Computed properties of V7Co (I4/mmm)

The starting structure is a calculated one from the Alexandria database (agm005548143).

The geometry is from r2SCAN (500 eV cutoff) under symmetry constraints. Values from the hybrid HSE06, PBEsol and the machine-learned potential MACE-MPA-0 follow a separate relaxation.

Computing times, on virtual CPUs of a shared AMD EPYC server
Method | k-points | One run
r2SCAN | 9×9×9 | 51 s on 1 CPU
PBEsol | 9×9×9 | 30 s on 1 CPU
r2SCAN (second run) | 9×9×9 | 28 s on 1 CPU
HSE06 | 7×7×7 | 41 s on 6 CPUs
MACE-MPA-0 | n/a | under 1 s on 1 CPU
One run is the wall time to compute the 8-atom cell from scratch, at fixed geometry with those k-points, plus any analysis of its bands, orbitals and charges, which differs between methods.

The properties listed below are for a state with no moment on Co. HSE06 tends to make a metal's bands too wide and its moments too large, so a GGA is often nearer to measurement. The density of states is a broadened average over interpolated bands, and can be 20% or more from the value at the Fermi level itself.

The crystal is tetragonal (I4/mmm). Its primitive cell in fractional coordinates:
a, b, c = 4.149, 4.149, 6.588 Å; α, β, γ = 108.36°, 71.64°, 90°
V 0 0 0
V 0.2464 0.7536 0.5072
V 0.7536 0.2464 0.4928
V 0.6237 0.8763 0.7526
V 0.3763 0.1237 0.2474
V 0.1237 0.3763 0.7526
V 0.8763 0.6237 0.2474
Co 0.5 0.5 0

At 0 K, PBEsol finds no imaginary vibration at the zone centre.

Property | r2SCAN | HSE06 | PBEsol | MACE-MPA-0
Formation energy (eV/atom) | −0.074 | −0.034 | −0.104 | −0.067
Volume per atom (Å³) | 12.69 | 12.49 | 12.43 | 12.96
Bulk modulus (GPa) | 207 | 221 | 211 | 205
Density of states at E_F (states/eV per atom) | 0.87 | 0.61 | 0.88 | n/a
Shear modulus (GPa) | 62 | n/a | 70 | 54
Debye temperature from elasticity (K) | 434 | n/a | 460 | 409
Highest phonon at Γ (cm⁻¹) | n/a | 338 | 314 | 258

It has no band gap in r2SCAN, and the states at the Fermi level are mainly V d. It has none in HSE06 either.